Computed properties of Ca4Cd3HgGe4 (I-42m)

Ca4Cd3HgGe4 was derived from CaZnGe (P63mc) by replacing Zn by Hg, then relaxing it anew from a structure of space group P4/nmm, then replacing 75% of the Hg by Cd in an ordered pattern.

r2SCAN: meta-GGA DFT (VASP), gave the structure
PBEsol: plane-wave DFT (Quantum ESPRESSO), relaxed for itself
PET-OMat-S: machine-learned potential, relaxed for itself
LDA: plane-wave DFT (GPAW), at the r2SCAN geometry

Computing times, on virtual CPUs of a shared Intel Xeon server
Method | k-points | One run
r2SCAN (VASP) | 6×6×6 | not given
PBEsol (Quantum ESPRESSO) | 6×6×6 | 3.5 min on 8 CPUs
LDA (GPAW) | 6×6×6 | not given
LAK (VASP) | 6×6×6 | not given
PET-OMat-S | n/a | under 1 s on 1 CPU
One run is the wall time to compute the 12-atom cell from scratch, at fixed geometry with those k-points, plus any analysis of its bands, orbitals and charges, which differs between methods.

The density of states is a broadened average over interpolated bands, and can be 20% or more from the value at the Fermi level itself.

Tetragonal, I-42m (No. 121), with a = 6.240 Å, c = 14.688 Å
Ca 8i (0.255, 0.255, 0.1664)
Cd 4c (0, 1/2, 0), 2a (0, 0, 0)
Hg 2b (0, 0, 1/2)
Ge 8i (0.254, 0.254, 0.3755)

Property | r2SCAN | PBEsol | PET-OMat-S | LDA
Formation energy (eV/atom) | −0.492 | −0.477 | −0.424 | n/a
Volume per atom (Å³) | 23.83 | 23.05 | 24.46 | n/a
Bulk modulus (GPa) | n/a | n/a | 46 | n/a
Density of states within 0.4 eV of E_F (states/eV per atom) | 0.21 | 0.28 | n/a | 0.29

It has no band gap in r2SCAN, and the states at the Fermi level are mainly Ge p and Ca d.

At 0 K, PET-OMat-S finds no imaginary vibration in a supercell of 48 atoms.